Relaxed structures: Hg5O4Cl2

In Hg5O4Cl2, one O atom in 16 was replaced by N or S. All runs used one cell of 44 atoms, in which the atoms and the lattice relaxed.

Hg5O4Cl2 (Ibam), relaxed in HSE06:
{"group": "Ibam", "cell": {"a": 6.196, "b": 11.902, "c": 11.696}, "sites": [["Cl", "8j", 0.2333, 0.3894, 0.5], ["Hg", "4a", 0, 0, 0.25], ["Hg", "8g", 0, 0.3472, 0.25], ["Hg", "8j", 0.2168, 0.1384, 0.5], ["O", "16k", 0.2069, 0.1402, 0.3245]]}

Hg5O4Cl2 (Ibam), relaxed in r2SCAN+D3(BJ)-ATM:
{"group": "Ibam", "cell": {"a": 6.125, "b": 11.716, "c": 11.653}, "sites": [["Cl", "8j", 0.2294, 0.3939, 0.5], ["Hg", "4a", 0, 0, 0.25], ["Hg", "8g", 0, 0.3427, 0.25], ["Hg", "8j", 0.2128, 0.1424, 0.5], ["O", "16k", 0.1991, 0.1466, 0.3233]]}

Hg5O4Cl2 (Ibam), relaxed in r2SCANh:
{"group": "Ibam", "cell": {"a": 6.145, "b": 11.756, "c": 11.638}, "sites": [["Cl", "8j", 0.2308, 0.3929, 0], ["Hg", "4a", 0, 0, 0.25], ["Hg", "8g", 0, 0.3428, 0.25], ["Hg", "8j", 0.2134, 0.1416, 0], ["O", "16k", 0.2017, 0.1447, 0.1764]]}

N substituting for O in Hg5O4Cl2 (Ibam), 1 in 16, spin-polarized, relaxed in HSE06:
44
Lattice="-3.1636 6.0176 -5.8668 3.1526 -5.9865 -5.8311 -12.4479 0.0967 -0.0114" pbc="T T T"
O -11.206 -1.498 -9.656
O -1.303 1.709 -9.693
O -4.977 -1.614 -9.611
O -7.507 1.774 -9.629
Hg -0.052 0.053 -8.971
Hg -6.26 0.073 -8.801
Hg -3.109 1.866 -8.778
Hg -9.34 1.965 -8.791
Hg -3.155 -1.76 -8.742
Hg -9.422 -1.629 -8.721
O -11.173 1.846 -7.952
O -7.59 -1.582 -7.897
O -1.332 -1.62 -7.898
O -4.926 1.72 -7.908
Hg 1.793 -4.32 -5.891
Hg -1.387 -1.632 -5.859
Cl -10.776 -1.245 -5.859
Cl -7.835 1.384 -5.861
Hg -4.871 1.718 -5.858
Hg -11.077 1.77 -5.924
Hg -14.263 4.447 -5.888
Cl -7.621 -4.552 -5.768
Cl -1.392 -4.609 -5.758
Hg -4.391 -4.267 -5.815
Hg -7.596 -1.587 -5.839
Cl -4.607 -1.258 -5.753
Cl -1.701 1.343 -5.817
Hg -8.051 4.413 -5.834
Cl -4.841 4.695 -5.8
Cl -11.064 4.765 -5.741
N -11.01 1.491 -3.893
O -7.499 -1.578 -3.774
O -1.303 -1.65 -3.784
O -4.95 1.728 -3.794
Hg 0.01 -0.034 -3.242
Hg -6.195 0.061 -3.072
Hg -9.305 -1.779 -2.873
Hg -3.104 -1.787 -2.859
Hg -9.281 1.834 -2.901
Hg -3.136 1.865 -2.911
O -11.136 -1.677 -2.051
O -1.308 1.725 -2.095
O -4.924 -1.621 -2.01
O -7.474 1.769 -2.022

N substituting for O in Hg5O4Cl2 (Ibam), 1 in 16, spin-polarized, relaxed in PBEsol:
44
Lattice="-3.0585 5.8446 -5.8745 3.0641 -5.7946 -5.8269 -12.2048 0.0209 0.0056" pbc="T T T"
O -1.195 1.752 -9.666
O -11.002 -1.657 -9.638
O -4.91 -1.663 -9.608
O -7.298 1.789 -9.622
Hg -6.14 0.047 -8.856
Hg -0.002 0.045 -8.925
Hg -9.142 1.922 -8.763
Hg -3.027 1.856 -8.776
Hg -9.185 -1.804 -8.735
Hg -3.067 -1.767 -8.749
O -7.343 -1.692 -7.902
O -1.227 -1.65 -7.903
O -4.868 1.743 -7.93
O -10.984 1.791 -7.912
Hg 1.755 -4.165 -5.859
Cl -10.532 -1.222 -5.856
Cl -7.682 1.264 -5.883
Cl -1.712 1.265 -5.87
Hg -10.87 1.719 -5.878
Hg -4.777 1.684 -5.869
Hg -13.967 4.223 -5.88
Hg -4.326 -4.126 -5.818
Hg -7.42 -1.621 -5.838
Hg -1.335 -1.615 -5.849
Hg -7.877 4.225 -5.844
Cl -4.739 4.585 -5.752
Cl -7.478 -4.511 -5.671
Cl -1.383 -4.511 -5.74
Cl -4.474 -1.205 -5.724
Cl -10.822 4.664 -5.75
O -7.314 -1.658 -3.757
O -1.212 -1.676 -3.761
N -10.884 1.566 -3.847
O -4.902 1.752 -3.789
Hg -12.175 0.024 -3.287
Hg -6.077 0.036 -3.101
Hg -9.141 -1.797 -2.868
Hg -9.124 1.796 -2.904
Hg -3.078 1.846 -2.893
Hg -3.034 -1.804 -2.847
O -1.243 1.711 -2.072
O -10.983 -1.693 -2.047
O -4.881 -1.662 -2.02
O -7.301 1.754 -2.044

N substituting for O in Hg5O4Cl2 (Ibam), 1 in 16, spin-polarized, relaxed in r2SCAN:
44
Lattice="-3.1225 5.9428 -5.8613 3.1104 -5.8932 -5.8057 -12.3549 0.0578 -0.0129" pbc="T T T"
O -1.25 1.773 -9.653
O -4.972 -1.662 -9.567
O -11.156 -1.583 -9.612
O -7.418 1.806 -9.586
Hg -0.057 0.067 -8.858
Hg -6.222 0.061 -8.763
Hg -3.089 1.899 -8.769
Hg -9.281 1.972 -8.767
Hg -3.118 -1.786 -8.722
Hg -9.34 -1.704 -8.71
O -7.483 -1.67 -7.899
O -1.267 -1.661 -7.887
O -4.933 1.765 -7.913
O -11.138 1.857 -7.934
Hg 1.794 -4.221 -5.861
Cl -10.697 -1.202 -5.869
Cl -7.79 1.308 -5.888
Cl -1.698 1.282 -5.855
Hg -4.847 1.733 -5.851
Hg -11.02 1.779 -5.894
Hg -14.17 4.331 -5.875
Cl -1.388 -4.597 -5.761
Hg -4.353 -4.174 -5.79
Hg -1.354 -1.651 -5.831
Hg -7.525 -1.626 -5.828
Hg -8.003 4.299 -5.825
Cl -10.975 4.744 -5.765
Cl -4.813 4.678 -5.799
Cl -7.56 -4.556 -5.742
Cl -4.555 -1.207 -5.749
N -10.958 1.513 -3.861
O -7.418 -1.633 -3.753
O -4.947 1.773 -3.777
O -1.255 -1.7 -3.748
Hg 0.008 -0.023 -3.209
Hg -6.143 0.051 -3.035
Hg -9.254 -1.798 -2.874
Hg -9.206 1.843 -2.899
Hg -3.107 1.888 -2.908
Hg -3.088 -1.832 -2.847
O -11.107 -1.706 -2.055
O -1.255 1.751 -2.102
O -4.941 -1.675 -2.019
O -7.372 1.797 -2.036

N substituting for O in Hg5O4Cl2 (Ibam), 1 in 16, spin-polarized, relaxed in r2SCAN+D3(BJ)-ATM:
44
Lattice="-3.1032 5.9071 -5.856 3.0905 -5.8512 -5.7934 -12.2968 0.0471 -0.0136" pbc="T T T"
O -11.11 -1.591 -9.597
O -7.379 1.802 -9.571
O -1.235 1.777 -9.64
O -4.955 -1.662 -9.55
Hg -0.057 0.072 -8.807
Hg -3.075 1.891 -8.763
Hg -9.242 1.964 -8.758
Hg -3.1 -1.777 -8.711
Hg -9.293 -1.711 -8.702
Hg -6.198 0.059 -8.731
O -7.439 -1.678 -7.888
O -1.252 -1.657 -7.874
O -4.916 1.76 -7.905
O -11.097 1.851 -7.922
Cl -10.644 -1.191 -5.873
Cl -7.758 1.29 -5.894
Cl -1.692 1.267 -5.858
Hg -10.971 1.777 -5.882
Hg -14.11 4.292 -5.868
Cl -1.377 -4.575 -5.763
Hg 1.792 -4.188 -5.848
Hg -4.33 -4.142 -5.776
Hg -7.491 -1.627 -5.818
Hg -1.347 -1.649 -5.819
Hg -4.824 1.728 -5.844
Hg -7.969 4.263 -5.817
Cl -10.928 4.721 -5.772
Cl -4.801 4.655 -5.799
Cl -7.516 -4.537 -5.737
Cl -4.528 -1.194 -5.743
N -10.908 1.509 -3.853
O -4.926 1.771 -3.774
O -1.247 -1.7 -3.739
O -7.384 -1.632 -3.746
Hg 0.009 -0.02 -3.198
Hg -6.112 0.05 -3.015
Hg -9.22 -1.791 -2.871
Hg -9.155 1.834 -2.896
Hg -3.086 1.879 -2.907
Hg -3.079 -1.827 -2.841
O -11.071 -1.706 -2.051
O -1.236 1.743 -2.1
O -4.932 -1.675 -2.015
O -7.323 1.793 -2.033

N substituting for O in Hg5O4Cl2 (Ibam), 1 in 16, spin-polarized, relaxed in r2SCANh:
44
Lattice="-3.1205 5.9299 -5.8458 3.1057 -5.8823 -5.7907 -12.3354 0.061 -0.0157" pbc="T T T"
O -11.133 -1.557 -9.593
O -7.419 1.789 -9.566
O -1.262 1.755 -9.634
O -4.958 -1.649 -9.545
Hg -0.065 0.068 -8.814
Hg -3.09 1.9 -8.75
Hg -9.272 1.972 -8.752
Hg -3.113 -1.79 -8.702
Hg -9.329 -1.686 -8.689
Hg -6.21 0.063 -8.723
O -7.484 -1.647 -7.876
O -1.274 -1.649 -7.864
O -11.119 1.846 -7.918
O -4.92 1.751 -7.889
Cl -10.687 -1.199 -5.863
Cl -7.778 1.313 -5.879
Hg -11.005 1.774 -5.884
Hg -14.153 4.328 -5.861
Cl -1.386 -4.588 -5.755
Hg -4.342 -4.168 -5.774
Hg 1.795 -4.216 -5.848
Hg -7.516 -1.615 -5.812
Hg -1.352 -1.648 -5.817
Cl -1.688 1.281 -5.842
Hg -4.841 1.726 -5.834
Hg -7.993 4.291 -5.808
Cl -10.959 4.729 -5.76
Cl -4.81 4.664 -5.794
Cl -7.544 -4.539 -5.742
Cl -4.551 -1.209 -5.742
N -10.93 1.497 -3.856
O -4.927 1.753 -3.771
O -1.266 -1.686 -3.744
O -7.419 -1.612 -3.749
Hg 0.006 -0.026 -3.181
Hg -6.132 0.05 -3.004
Hg -9.244 -1.798 -2.87
Hg -9.185 1.846 -2.895
Hg -3.096 1.887 -2.905
Hg -3.088 -1.836 -2.844
O -1.255 1.741 -2.096
O -11.086 -1.698 -2.048
O -4.928 -1.663 -2.012
O -7.361 1.783 -2.028

S substituting for O in Hg5O4Cl2 (Ibam), 1 in 16, relaxed in HSE06:
44
Lattice="-3.15 6.0081 -5.8642 3.1215 -6.0596 -5.8996 -12.5163 0.0141 -0.0299" pbc="T T T"
O -11.226 -1.601 -9.763
O -5.007 -1.743 -9.665
O -1.339 1.638 -9.724
O -7.531 1.693 -9.71
Hg -0.11 -0.058 -9.064
Hg -9.39 1.807 -8.944
Hg -3.172 -1.885 -8.807
Hg -9.452 -1.575 -8.813
Hg -3.13 1.812 -8.779
Hg -6.193 0.038 -8.748
O -11.222 1.615 -8.132
O -1.349 -1.726 -7.959
O -7.648 -1.452 -7.925
O -4.953 1.688 -7.895
Hg -11.177 1.63 -6.1
Cl -11.036 4.738 -6.074
Cl -7.701 -4.655 -5.912
Hg -4.395 -4.37 -5.892
Hg 1.701 -4.438 -5.915
Hg -1.394 -1.706 -5.921
Hg -7.657 -1.608 -5.881
Cl -10.868 -1.38 -5.945
Cl -4.646 -1.361 -5.917
Cl -1.759 1.291 -5.946
Hg -14.282 4.351 -5.915
Cl -7.93 1.372 -5.774
Hg -4.9 1.622 -5.835
Hg -8.046 4.345 -5.828
Cl -4.78 4.603 -5.78
Cl -1.442 -4.749 -5.714
O -1.328 -1.764 -3.854
O -7.564 -1.714 -3.833
O -4.992 1.586 -3.786
S -11.385 1.877 -3.783
Hg 0.009 -0.192 -3.104
Hg -9.378 -1.924 -2.954
Hg -3.13 -1.877 -2.925
Hg -6.293 -0.078 -2.92
Hg -3.205 1.673 -2.884
Hg -9.223 1.918 -2.93
O -11.208 -1.815 -2.088
O -4.919 -1.677 -2.021
O -1.415 1.511 -2.033
O -7.411 1.704 -2.039

S substituting for O in Hg5O4Cl2 (Ibam), 1 in 16, relaxed in PBEsol:
44
Lattice="-3.0639 5.8352 -5.8545 3.0628 -5.9062 -5.9259 -12.268 -0.0076 -0.0011" pbc="T T T"
O -4.92 -1.778 -9.666
O -11.059 -1.716 -9.732
O -7.296 1.681 -9.681
O -1.257 1.672 -9.732
Hg -0.127 -0.084 -9.125
Hg -9.174 1.753 -8.933
Hg -3.064 -1.916 -8.822
Hg -9.283 -1.607 -8.764
Hg -3.064 1.806 -8.781
Hg -6.03 -0.008 -8.688
O -11.028 1.57 -8.147
O -1.224 -1.798 -7.972
O -7.44 -1.552 -7.916
O -4.896 1.716 -7.884
Hg -10.936 1.547 -6.109
Cl -10.824 4.616 -6.086
Cl -4.513 -1.295 -5.957
Cl -1.74 1.209 -5.962
Cl -7.532 -4.614 -5.898
Hg 1.693 -4.273 -5.945
Hg -4.281 -4.248 -5.878
Hg -1.335 -1.698 -5.925
Hg -7.464 -1.638 -5.856
Cl -10.593 -1.346 -5.944
Hg -13.991 4.171 -5.876
Hg -4.804 1.607 -5.813
Hg -7.891 4.183 -5.814
Cl -4.696 4.521 -5.785
Cl -1.37 -4.673 -5.742
Cl -7.771 1.268 -5.749
O -7.341 -1.777 -3.804
O -1.261 -1.796 -3.848
O -4.933 1.639 -3.752
S -11.179 1.852 -3.811
Hg 0.013 -0.171 -3.112
Hg -9.18 -1.951 -2.932
Hg -3.08 -1.884 -2.926
Hg -6.176 -0.072 -2.886
Hg -3.119 1.717 -2.873
Hg -9.047 1.905 -2.906
O -11.027 -1.837 -2.07
O -1.3 1.587 -2.051
O -4.89 -1.743 -2.029
O -7.221 1.73 -2.007

S substituting for O in Hg5O4Cl2 (Ibam), 1 in 16, relaxed in r2SCAN:
44
Lattice="-3.1135 5.9209 -5.842 3.1009 -5.9859 -5.9002 -12.4267 0.0012 -0.0131" pbc="T T T"
O -11.195 -1.693 -9.703
O -1.281 1.679 -9.696
O -4.984 -1.791 -9.631
O -7.414 1.711 -9.649
Hg -0.119 -0.068 -9.061
Hg -9.298 1.804 -8.9
Hg -3.119 -1.928 -8.8
Hg -9.399 -1.6 -8.764
Hg -3.102 1.829 -8.764
Hg -6.125 0.004 -8.692
O -11.162 1.614 -8.125
O -1.271 -1.8 -7.961
O -7.556 -1.532 -7.912
O -4.947 1.718 -7.887
Hg -11.096 1.605 -6.084
Cl -10.974 4.695 -6.016
Cl -7.638 -4.658 -5.892
Hg -4.336 -4.291 -5.861
Hg 1.718 -4.328 -5.922
Hg -7.574 -1.652 -5.852
Hg -1.359 -1.737 -5.909
Cl -10.765 -1.35 -5.923
Cl -4.59 -1.307 -5.902
Cl -1.744 1.213 -5.946
Hg -14.181 4.233 -5.869
Cl -7.869 1.291 -5.771
Hg -4.875 1.643 -5.816
Hg -8.008 4.238 -5.806
Cl -4.758 4.59 -5.815
Cl -1.402 -4.742 -5.726
O -7.459 -1.765 -3.795
O -1.29 -1.814 -3.83
O -4.993 1.661 -3.756
S -11.307 1.854 -3.767
Hg -0.011 -0.188 -3.095
Hg -9.304 -1.955 -2.933
Hg -3.122 -1.913 -2.917
Hg -6.237 -0.067 -2.911
Hg -3.173 1.743 -2.875
Hg -9.154 1.91 -2.893
O -11.155 -1.852 -2.075
O -1.351 1.594 -2.054
O -4.946 -1.743 -2.033
O -7.315 1.737 -2.016

S substituting for O in Hg5O4Cl2 (Ibam), 1 in 16, relaxed in r2SCAN+D3(BJ)-ATM:
44
Lattice="-3.0926 5.8815 -5.836 3.0867 -5.9458 -5.8973 -12.3618 -0.0016 -0.006" pbc="T T T"
O -11.147 -1.705 -9.686
O -1.264 1.683 -9.689
O -4.957 -1.784 -9.622
O -7.36 1.703 -9.636
Hg -0.12 -0.068 -9.05
Hg -9.243 1.792 -8.89
Hg -3.094 -1.917 -8.793
Hg -3.084 1.823 -8.758
Hg -9.353 -1.609 -8.744
Hg -6.094 -0.004 -8.675
O -11.106 1.605 -8.118
O -1.249 -1.797 -7.951
O -7.508 -1.546 -7.896
O -4.925 1.712 -7.879
Hg -11.029 1.592 -6.079
Cl -10.925 4.668 -5.995
Cl -7.586 -4.643 -5.889
Hg -4.304 -4.26 -5.852
Hg 1.717 -4.287 -5.919
Hg -1.346 -1.73 -5.9
Cl -10.697 -1.335 -5.91
Cl -4.552 -1.295 -5.887
Cl -1.737 1.198 -5.944
Hg -14.108 4.194 -5.853
Hg -7.529 -1.655 -5.839
Cl -7.832 1.271 -5.774
Hg -4.848 1.641 -5.811
Hg -7.969 4.203 -5.798
Cl -4.74 4.572 -5.821
Cl -1.38 -4.716 -5.736
O -7.412 -1.761 -3.785
O -1.279 -1.811 -3.823
O -4.969 1.667 -3.754
S -11.246 1.844 -3.769
Hg -0.011 -0.182 -3.084
Hg -9.255 -1.945 -2.923
Hg -3.109 -1.906 -2.912
Hg -6.196 -0.062 -2.908
Hg -3.147 1.752 -2.875
Hg -9.104 1.899 -2.881
O -11.104 -1.846 -2.063
O -1.326 1.606 -2.053
O -4.933 -1.746 -2.029
O -7.266 1.734 -2.008

S substituting for O in Hg5O4Cl2 (Ibam), 1 in 16, relaxed in r2SCANh:
44
Lattice="-3.1099 5.9142 -5.8306 3.0953 -5.9741 -5.8825 -12.409 0.0009 -0.0152" pbc="T T T"
O -11.167 -1.664 -9.685
O -1.288 1.668 -9.674
O -4.969 -1.775 -9.612
O -7.416 1.702 -9.634
Hg -0.118 -0.062 -9.012
Hg -9.289 1.811 -8.883
Hg -3.116 -1.923 -8.779
Hg -9.381 -1.595 -8.749
Hg -6.119 0.009 -8.679
Hg -3.098 1.834 -8.744
O -11.141 1.612 -8.101
O -1.279 -1.78 -7.937
O -7.552 -1.506 -7.889
O -4.934 1.705 -7.868
Hg -11.082 1.607 -6.068
Cl -10.955 4.688 -6.008
Cl -7.628 -4.645 -5.88
Hg 1.716 -4.326 -5.901
Hg -1.355 -1.731 -5.893
Cl -10.754 -1.347 -5.913
Cl -4.585 -1.309 -5.886
Cl -1.74 1.215 -5.937
Hg -14.163 4.232 -5.857
Hg -4.332 -4.284 -5.849
Hg -7.567 -1.641 -5.841
Cl -7.86 1.298 -5.762
Hg -4.87 1.639 -5.806
Hg -7.994 4.235 -5.796
Cl -4.751 4.579 -5.796
Cl -1.406 -4.731 -5.712
O -1.296 -1.798 -3.824
O -7.463 -1.745 -3.792
O -4.976 1.641 -3.756
S -11.288 1.845 -3.757
Hg -0.009 -0.19 -3.072
Hg -9.296 -1.955 -2.929
Hg -3.118 -1.915 -2.914
Hg -6.228 -0.069 -2.9
Hg -3.168 1.732 -2.872
Hg -9.138 1.914 -2.893
O -11.136 -1.843 -2.065
O -4.929 -1.725 -2.026
O -1.362 1.569 -2.042
O -7.31 1.723 -2.015
